Relaxed structures: Hf2Zr2S5Te3

Sheets with different numbers of (100) layers were taken from layered Hf2Zr2S5Te3, stacked as in the bulk. Indices refer to the conventional cell of the ordered crystal (Pm). Each sheet stands free in vacuum, and its atoms and in-plane lattice relaxed.

Hf2Zr2S5Te3 (Pm), relaxed in rVV10:
{"group": "Pm", "cell": {"a": 6.477, "b": 3.743, "c": 13.162, "beta": 94.1}, "sites": [["Hf", "1b", 0.0025, 0.5, 0.7526], ["Hf", "1b", 0.0077, 0.5, 0.2439], ["S", "1a", 0.2163, 0, 0.8458], ["S", "1a", 0.22, 0, 0.3364], ["S", "1a", 0.7814, 0, 0.1598], ["S", "1a", 0.7977, 0, 0.6585], ["S", "1b", 0.2298, 0.5, 0.0911], ["Te", "1b", 0.3102, 0.5, 0.5983], ["Te", "1b", 0.7024, 0.5, 0.9065], ["Te", "1b", 0.7106, 0.5, 0.4038], ["Zr", "1a", 0.0082, 0, 0.0046], ["Zr", "1a", 0.0132, 0, 0.4988]]}

Hf2Zr2S5Te3 (Pm), relaxed in r2SCAN+D3(BJ)-ATM:
{"group": "Pm", "cell": {"a": 6.532, "b": 3.724, "c": 13.053, "beta": 94.38}, "sites": [["Hf", "1b", 0.0053, 0.5, 0.2444], ["Hf", "1b", 0.0053, 0.5, 0.7523], ["S", "1a", 0.2119, 0, 0.8466], ["S", "1a", 0.2145, 0, 0.3361], ["S", "1a", 0.7853, 0, 0.1598], ["S", "1a", 0.8043, 0, 0.6584], ["S", "1b", 0.2209, 0.5, 0.0915], ["Te", "1b", 0.3037, 0.5, 0.5985], ["Te", "1b", 0.7102, 0.5, 0.9047], ["Te", "1b", 0.7191, 0.5, 0.4043], ["Zr", "1a", 0.0051, 0, 0.0045], ["Zr", "1a", 0.0144, 0, 0.4989]]}

A sheet of Hf2Zr2S5Te3 (Pm), 1 layer, relaxed in r2SCAN+D3(BJ):
12
Lattice="13.0794 0 0 0 3.7107 0 0 0 16.9246" pbc="T T F"
Te 5.416 1.855 6.482
S 2.088 0 7.097
S 8.797 0 7.12
S 11.987 1.855 7.103
Zr 6.56 0 8.393
Hf 3.246 1.855 8.424
Zr 13.027 0 8.494
Hf 9.878 1.855 8.497
S 4.368 0 9.743
S 10.885 0 9.923
Te 7.623 1.855 10.348
Te 1.142 1.855 10.4

A sheet of Hf2Zr2S5Te3 (Pm), 1 layer, relaxed in rVV10:
12
Lattice="13.1795 0 0 0 3.7397 0 0 0 16.9246" pbc="T T F"
Te 5.457 1.87 6.451
S 2.104 0 7.081
S 8.858 0 7.103
S 12.082 1.87 7.079
Zr 6.609 0 8.393
Hf 3.272 1.87 8.428
Zr 13.127 0 8.484
Hf 9.955 1.87 8.493
S 4.405 0 9.764
S 10.971 0 9.939
Te 1.146 1.87 10.432
Te 7.682 1.87 10.381

A sheet of Hf2Zr2S5Te3 (Pm), 1 layer, relaxed in r2SCAN+D3(BJ)-ATM:
12
Lattice="13.0835 0 0 0 3.7121 0 0 0 16.9246" pbc="T T F"
Te 5.418 1.856 6.484
S 2.088 0 7.098
S 8.799 0 7.121
S 11.992 1.856 7.104
Zr 6.561 0 8.393
Hf 3.246 1.856 8.424
Zr 13.03 0 8.494
Hf 9.881 1.856 8.496
S 4.369 0 9.742
S 10.889 0 9.922
Te 7.627 1.856 10.347
Te 1.142 1.856 10.399

A sheet of Hf2Zr2S5Te3 (Pm), 2 layers, relaxed in r2SCAN+D3(BJ):
24
Lattice="13.0616 0 0 0 3.7121 0 0 0 23.3829" pbc="T T F"
Te 5.409 1.856 6.462
S 2.08 0 7.084
S 8.8 0 7.112
S 11.975 1.856 7.103
Zr 6.555 0 8.374
Hf 3.238 1.856 8.4
Zr 13.008 0 8.502
Hf 9.872 1.856 8.494
S 4.364 0 9.721
S 10.87 0 9.936
Te 7.612 1.856 10.319
Te 1.148 1.856 10.39
Te 4.918 1.856 13
S 11.517 1.856 13.515
S 1.657 0 13.606
S 8.3 0 13.558
Zr 6.084 0 14.879
Zr 12.545 0 14.923
Hf 9.405 1.856 14.915
Hf 2.78 1.856 14.968
S 3.909 0 16.272
S 10.403 0 16.341
Te 7.187 1.856 16.81
Te 0.626 1.856 16.869

A sheet of Hf2Zr2S5Te3 (Pm), 2 layers, relaxed in rVV10:
24
Lattice="13.1715 0 0 0 3.7402 0 0 0 23.3829" pbc="T T F"
Te 5.439 1.87 6.435
S 2.083 0 7.078
S 8.857 0 7.103
S 12.068 1.87 7.091
Zr 6.598 0 8.38
Hf 3.251 1.87 8.412
Zr 13.104 0 8.508
Hf 9.946 1.87 8.497
S 4.394 0 9.75
S 10.951 0 9.967
Te 1.142 1.87 10.437
Te 7.665 1.87 10.359
Te 4.967 1.87 12.967
S 8.37 0 13.523
S 11.63 1.87 13.464
S 1.69 0 13.586
Zr 6.148 0 14.876
Zr 12.664 0 14.892
Hf 9.5 1.87 14.889
Hf 2.815 1.87 14.982
S 3.959 0 16.297
S 10.507 0 16.336
Te 7.27 1.87 16.836
Te 0.629 1.87 16.89

A sheet of Hf2Zr2S5Te3 (Pm), 2 layers, relaxed in r2SCAN+D3(BJ)-ATM:
24
Lattice="13.071 0 0 0 3.7161 0 0 0 23.3829" pbc="T T F"
Te 5.426 1.858 6.444
S 2.093 0 7.063
S 8.816 0 7.093
S 11.995 1.858 7.082
Zr 6.571 0 8.355
Hf 3.252 1.858 8.379
Zr 13.029 0 8.479
Hf 9.89 1.858 8.472
S 4.377 0 9.699
S 10.889 0 9.911
Te 7.629 1.858 10.3
Te 1.159 1.858 10.367
Te 4.914 1.858 13.016
S 11.514 1.858 13.544
S 1.644 0 13.626
S 8.298 0 13.583
Zr 6.078 0 14.897
Zr 12.543 0 14.949
Hf 9.4 1.858 14.942
Hf 2.771 1.858 14.982
S 3.9 0 16.286
S 10.399 0 16.367
Te 7.177 1.858 16.83
Te 0.621 1.858 16.889

A sheet of Hf2Zr2S5Te3 (Pm), 3 layers, relaxed in r2SCAN+D3(BJ):
36
Lattice="13.0542 0 0 0 3.7138 0 0 0 29.8413" pbc="T T F"
Te 5.4 1.857 6.461
S 2.07 0 7.08
S 8.787 0 7.112
S 11.96 1.857 7.102
Zr 6.544 0 8.374
Hf 3.229 1.857 8.396
Zr 12.993 0 8.5
Hf 9.859 1.857 8.494
S 4.352 0 9.717
S 10.856 0 9.935
Te 7.599 1.857 10.318
Te 1.14 1.857 10.386
Te 4.898 1.857 12.983
S 11.494 1.857 13.517
S 1.63 0 13.592
S 8.291 0 13.552
Zr 6.067 0 14.862
Zr 12.518 0 14.931
Hf 2.755 1.857 14.941
Hf 9.388 1.857 14.913
S 3.888 0 16.246
S 10.378 0 16.355
Te 7.163 1.857 16.781
Te 0.616 1.857 16.856
Te 4.488 1.857 19.468
S 7.86 0 20.021
S 11.074 1.857 19.972
S 1.224 0 20.061
Zr 5.648 0 21.347
Zr 12.104 0 21.377
Hf 2.345 1.857 21.425
Hf 8.965 1.857 21.376
S 3.469 0 22.733
S 9.965 0 22.8
Te 0.191 1.857 23.323
Te 6.751 1.857 23.276

A sheet of Hf2Zr2S5Te3 (Pm), 3 layers, relaxed in rVV10:
36
Lattice="13.1697 0 0 0 3.7406 0 0 0 29.8413" pbc="T T F"
Te 5.425 1.87 6.43
S 2.065 0 7.07
S 8.84 0 7.1
S 12.048 1.87 7.087
Zr 6.582 0 8.376
Hf 3.234 1.87 8.403
Zr 13.086 0 8.503
Hf 9.928 1.87 8.496
S 4.375 0 9.742
S 10.934 0 9.964
Te 1.127 1.87 10.43
Te 7.647 1.87 10.356
Te 4.931 1.87 12.951
S 8.352 0 13.525
S 11.597 1.87 13.477
S 1.644 0 13.579
Zr 6.117 0 14.864
Zr 12.625 0 14.917
Hf 9.474 1.87 14.896
Hf 2.772 1.87 14.959
S 3.925 0 16.276
S 10.47 0 16.365
Te 7.234 1.87 16.815
Te 0.605 1.87 16.894
Te 4.549 1.87 19.437
S 11.198 1.87 19.926
S 1.264 0 20.039
S 7.942 0 19.993
Zr 5.722 0 21.349
Zr 12.236 0 21.351
Hf 2.389 1.87 21.437
Hf 9.072 1.87 21.358
S 3.527 0 22.758
S 10.082 0 22.802
Te 0.204 1.87 23.347
Te 6.845 1.87 23.309

A sheet of Hf2Zr2S5Te3 (Pm), 3 layers, relaxed in r2SCAN+D3(BJ)-ATM:
36
Lattice="13.067 0 0 0 3.7195 0 0 0 29.8413" pbc="T T F"
Te 5.419 1.86 6.429
S 2.085 0 7.047
S 8.807 0 7.078
S 11.984 1.86 7.067
Zr 6.562 0 8.34
Hf 3.244 1.86 8.361
Zr 13.017 0 8.463
Hf 9.88 1.86 8.457
S 4.368 0 9.681
S 10.878 0 9.895
Te 1.151 1.86 10.349
Te 7.619 1.86 10.283
Te 4.907 1.86 12.98
S 11.506 1.86 13.522
S 1.631 0 13.591
S 8.301 0 13.555
Zr 6.074 0 14.861
Zr 12.531 0 14.933
Hf 2.76 1.86 14.937
Hf 9.397 1.86 14.916
S 3.892 0 16.241
S 10.389 0 16.355
Te 7.168 1.86 16.782
Te 0.62 1.86 16.856
Te 4.481 1.86 19.499
S 11.073 1.86 20.015
S 1.21 0 20.096
S 7.857 0 20.059
Zr 5.641 0 21.378
Zr 12.103 0 21.417
Hf 8.961 1.86 21.415
Hf 2.334 1.86 21.456
S 3.459 0 22.762
S 9.961 0 22.838
Te 6.742 1.86 23.307
Te 0.182 1.86 23.358
